Crystal record: Ba3Au2Zn2As4 (P-3m1)

The starting structure is a calculated one, made by putting other elements into a structure from the Materials Project or the Crystallography Open Database and relaxing it with the learned potential PET-OMat.

How was it computed?
The geometry is from r2SCAN (our DFT code, 500 eV cutoff) under symmetry constraints. Values from PBEsol (our DFT code) and the machine-learned potential SevenNet-l3i5 follow a separate relaxation.

Computing times, on virtual CPUs of a shared AMD EPYC server
Method | k-points | One run
r2SCAN (our DFT code) | 7×7×2 | 68 s on 1 CPU
PBEsol (our DFT code) | 7×7×2 | 26 s on 1 CPU
r2SCAN+D4 (our DFT code) | 7×7×2 | 39 s on 1 CPU
HSE06 (VASP) | 4×4×1 | not given
M06-SX (VASP) | 4×4×1 | not given
SevenNet-l3i5 | n/a | under 1 s on 1 CPU
One run is the wall time to compute the 11-atom cell from scratch, at fixed geometry with those k-points, plus any analysis of its bands, orbitals and charges, which differs between methods. Semilocal runs correct the energies, forces and stresses of HSE06 (VASP) and M06-SX (VASP) for a coarse k-mesh, and a single run's time leaves them out.

What does the calculation predict?
Formation energy (eV/atom): r2SCAN gives −0.939, PBEsol gives −0.792, SevenNet-l3i5 gives −0.802
Volume per atom (Å³): r2SCAN gives 26.31, PBEsol gives 25.39, SevenNet-l3i5 gives 27.04
Bulk modulus (GPa): PBEsol gives 58, SevenNet-l3i5 gives 49
Shear modulus (GPa): PBEsol gives 31, SevenNet-l3i5 gives 21
Debye temperature from elasticity (K): PBEsol gives 231, SevenNet-l3i5 gives 195
Highest TO phonon at Γ (cm⁻¹): r2SCAN gives 200, PBEsol gives 193, SevenNet-l3i5 gives 165

It has no band gap in r2SCAN.

What is known of its stability?
At 0 K, r2SCAN finds no imaginary vibration at the zone centre.

Where are the atoms?
The crystal is trigonal (P-3m1). Its primitive cell in POSCAR format:
Ba3Au2Zn2As4
1.0
3.8789 2.2395 0
-3.8789 2.2395 0
0 0 16.6565
Zn As Ba Au
2 4 3 2
Direct
0.3333 0.6667 0.5562
0.6667 0.3333 0.4438
0.3333 0.6667 0.4035
0.6667 0.3333 0.5965
0.3333 0.6667 0.8612
0.6667 0.3333 0.1388
0 0 0
0 0 0.2787
0 0 0.7213
0.3333 0.6667 0.1397
0.6667 0.3333 0.8603